Mo3SSe3Te2 (Cm)

The starting structure is that of MoSe2 (R3m), with 1/3 of the Se replaced by Te and 1/6 of the Se replaced by S in one ordered arrangement.

How was it computed?
We optimised the atoms and lattice with plane-wave PBE+D3(BJ) in VASP, keeping the symmetry. We then ran the hybrid HSE06@PBE (GPAW) on the result. For comparison we relaxed it with the machine-learned potential MACE-MPA-0+D3(BJ).

Computing times, on virtual CPUs of a shared server
Method | k-points | One run
PBE+D3(BJ) (VASP) | 7×7×7 | not given
HSE06@PBE (GPAW) | 4×4×4 | 10 min on 8 CPUs
MACE-MPA-0+D3(BJ) | n/a | under 1 s on 1 CPU
One run is the wall time to compute the 9-atom cell from scratch, at fixed geometry with those k-points, plus any analysis of its bands, orbitals and charges, which differs between methods.

The HSE06@PBE k-mesh misses a band edge, which was reached by a step of 0.19 eV along the PBE+D3(BJ) bands. Spin-orbit coupling is left out of the properties listed below, though the crystal holds Te. The formation energy's elemental references include the S8 molecule.

Where are the atoms?
The crystal is monoclinic (Cm). Its primitive cell in fractional coordinates:
a, b, c = 3.335, 6.882, 8.809 Å; α, β, γ = 77.7°, 100.91°, 104.02°
S 0.4521 0.7661 0.138
Se 0.6645 0.2552 0.0738
Se 0.7808 0.7421 0.8195
Se 0.0009 0.251 0.7508
Mo 0.1026 0.9945 0.2107
Mo 0.7813 0.9978 0.5647
Mo 0.4448 0.9967 0.8929
Te 0.0996 0.7184 0.4808
Te 0.3389 0.2752 0.4026

What does the calculation predict?
Band gap (eV): PBE+D3(BJ) gives 0.74, HSE06@PBE gives 1.17
Formation energy (eV/atom): PBE+D3(BJ) gives −0.576, MACE-MPA-0+D3(BJ) gives −0.583
Volume per atom (Å³): PBE+D3(BJ) gives 21.07, MACE-MPA-0+D3(BJ) gives 21.52
Bulk modulus (GPa): MACE-MPA-0+D3(BJ) gives 50

In PBE+D3(BJ) the gap is indirect; the valence edge is mainly Mo d; the conduction edge is mainly Mo d.

What is known of its stability?
At 0 K, MACE-MPA-0+D3(BJ) finds no imaginary vibration in a supercell of 72 atoms.